Relaxed structures: CdZn4O5

Biaxial strain was applied to CdZn4O5 in the (001) plane. Positive strain is tensile. Indices refer to the conventional cell of the ordered crystal (Cm). The atoms and the rest of the lattice relaxed, so that the only stress is the imposed one.

CdZn4O5 (Cm), -1.6% biaxial strain in the (001) plane, relaxed in PBEsol (VASP):
{"group": "Cm", "cell": {"a": 10.751, "b": 3.224, "c": 8.121, "beta": 117.63}, "sites": [["Cd", "2a", 0.1988, 0, 0.7956], ["O", "2a", 0.1053, 0.5, 0.1465], ["O", "2a", 0.1919, 0, 0.5234], ["O", "2a", 0.3179, 0.5, 0.9816], ["O", "2a", 0.4035, 0, 0.3586], ["O", "2a", 0.4798, 0.5, 0.7464], ["Zn", "2a", 0.007, 0, 0.005], ["Zn", "2a", 0.095, 0.5, 0.3835], ["Zn", "2a", 0.3069, 0.5, 0.2143], ["Zn", "2a", 0.394, 0, 0.5952]]}

CdZn4O5 (Cm), -0.8% biaxial strain in the (001) plane, relaxed in PBEsol (VASP):
{"group": "Cm", "cell": {"a": 10.839, "b": 3.251, "c": 8.104, "beta": 118.56}, "sites": [["Cd", "2a", 0.1979, 0, 0.7958], ["O", "2a", 0.1058, 0.5, 0.1464], ["O", "2a", 0.1918, 0, 0.5228], ["O", "2a", 0.3187, 0.5, 0.9816], ["O", "2a", 0.404, 0, 0.3587], ["O", "2a", 0.4799, 0.5, 0.7458], ["Zn", "2a", 0.007, 0, 0.0056], ["Zn", "2a", 0.0945, 0.5, 0.3833], ["Zn", "2a", 0.3071, 0.5, 0.2147], ["Zn", "2a", 0.3933, 0, 0.5952]]}

CdZn4O5 (Cm), +0.8% biaxial strain in the (001) plane, relaxed in PBEsol (VASP):
{"group": "Cm", "cell": {"a": 11.014, "b": 3.303, "c": 8.072, "beta": 120.46}, "sites": [["Cd", "2a", 0.3037, 0.5, 0.204], ["O", "2a", 0.0199, 0, 0.2554], ["O", "2a", 0.095, 0.5, 0.641], ["O", "2a", 0.1799, 0, 0.0182], ["O", "2a", 0.3084, 0.5, 0.4782], ["O", "2a", 0.3932, 0, 0.8537], ["Zn", "2a", 0.108, 0.5, 0.4048], ["Zn", "2a", 0.1927, 0, 0.7846], ["Zn", "2a", 0.4062, 0, 0.6167], ["Zn", "2a", 0.4931, 0.5, 0.9934]]}

CdZn4O5 (Cm), +1.6% biaxial strain in the (001) plane, relaxed in PBEsol (VASP):
{"group": "Cm", "cell": {"a": 11.102, "b": 3.329, "c": 8.06, "beta": 121.47}, "sites": [["Cd", "2a", 0.3044, 0.5, 0.2039], ["O", "2a", 0.0198, 0, 0.256], ["O", "2a", 0.0945, 0.5, 0.6408], ["O", "2a", 0.1792, 0, 0.018], ["O", "2a", 0.3085, 0.5, 0.4786], ["O", "2a", 0.3927, 0, 0.8537], ["Zn", "2a", 0.1086, 0.5, 0.405], ["Zn", "2a", 0.1925, 0, 0.7842], ["Zn", "2a", 0.4066, 0, 0.6169], ["Zn", "2a", 0.4931, 0.5, 0.9929]]}

CdZn4O5 (Cm), +1.6% biaxial strain in the (001) plane, other dimensions held, relaxed in PBEsol (VASP):
{"group": "Cm", "cell": {"a": 11.101, "b": 3.329, "c": 8.118, "beta": 119.88}, "sites": [["Cd", "2a", 0.3032, 0.5, 0.2027], ["O", "2a", 0.0196, 0, 0.2557], ["O", "2a", 0.0954, 0.5, 0.6422], ["O", "2a", 0.1803, 0, 0.0193], ["O", "2a", 0.3079, 0.5, 0.4775], ["O", "2a", 0.3935, 0, 0.8538], ["Zn", "2a", 0.108, 0.5, 0.4049], ["Zn", "2a", 0.193, 0, 0.7851], ["Zn", "2a", 0.4056, 0, 0.6154], ["Zn", "2a", 0.4934, 0.5, 0.9934]]}
